Orthorhombic Mo2IrAg2Pt3 from first principles

Mo2IrAg2Pt3 was derived from Mo2IrCo2Pt3 (Pmm2; itself made from MoPt by substitution) by replacing Co by Ag.

Method
Structure relaxed by r2SCAN in our DFT code. Relaxed separately: the hybrid HSE06 (our DFT code), PBEsol (our DFT code) and the machine-learned potential PET-OMat-S.

Computing times, on virtual CPUs of a shared AMD EPYC server
Method | k-points | One run
r2SCAN (our DFT code) | 15×9×4 | 3.3 min on 1 CPU
PBEsol (our DFT code) | 15×9×4 | 1.9 min on 1 CPU
v2-sregTM (VASP) | 15×9×4 | not given
r2SCAN (our DFT code, second run) | 15×9×4 | 1.7 min on 1 CPU
HSE06 (our DFT code) | 12×7×3 | 1.9 min on 6 CPUs
PET-OMat-S | n/a | under 1 s on 1 CPU
One run is the wall time to compute the 8-atom cell from scratch, at fixed geometry with those k-points, plus any analysis of its bands, orbitals and charges, which differs between methods.

HSE06 tends to make a metal's bands too wide and its moments too large, so a GGA is often nearer to measurement. The density of states is a broadened average over interpolated bands, and can be 20% or more from the value at the Fermi level itself.

Structure
The crystal is orthorhombic (Pmm2). Its primitive cell in fractional coordinates:
a, b, c = 2.754, 4.552, 9.86 Å; α, β, γ = 90°, 90°, 90°
Ag 0 0.5 0.5811
Ag 0 0.5 0.0852
Mo 0 0 0.9154
Mo 0 0 0.4147
Ir 0.5 0.5 0.3353
Pt 0.5 0 0.6673
Pt 0.5 0.5 0.8351
Pt 0.5 0 0.166

Properties
Formation energy (eV/atom): r2SCAN gives 0.035, HSE06 gives 0.071, PBEsol gives 0.022, PET-OMat-S gives 0.018
Volume per atom (Å³): r2SCAN gives 15.45, HSE06 gives 15.30, PBEsol gives 15.16, PET-OMat-S gives 15.70
Bulk modulus (GPa): r2SCAN gives 244, PBEsol gives 258, PET-OMat-S gives 214
Density of states at E_F (states/eV per atom): r2SCAN gives 0.90, HSE06 gives 0.68, PBEsol gives 0.93
Shear modulus (GPa): r2SCAN gives 73, PBEsol gives 82, PET-OMat-S gives 68
Debye temperature from elasticity (K): r2SCAN gives 289, PBEsol gives 304, PET-OMat-S gives 279

It has no band gap in r2SCAN, and the states at the Fermi level are mainly Mo d and Pt d. It has none in HSE06 either.

Stability
At 0 K, PBEsol finds no imaginary vibration at the zone centre, though PET-OMat-S finds it unstable, with imaginary vibration in a supercell of 64 atoms (down to 79i cm⁻¹). In r2SCAN it is unstable against its elements.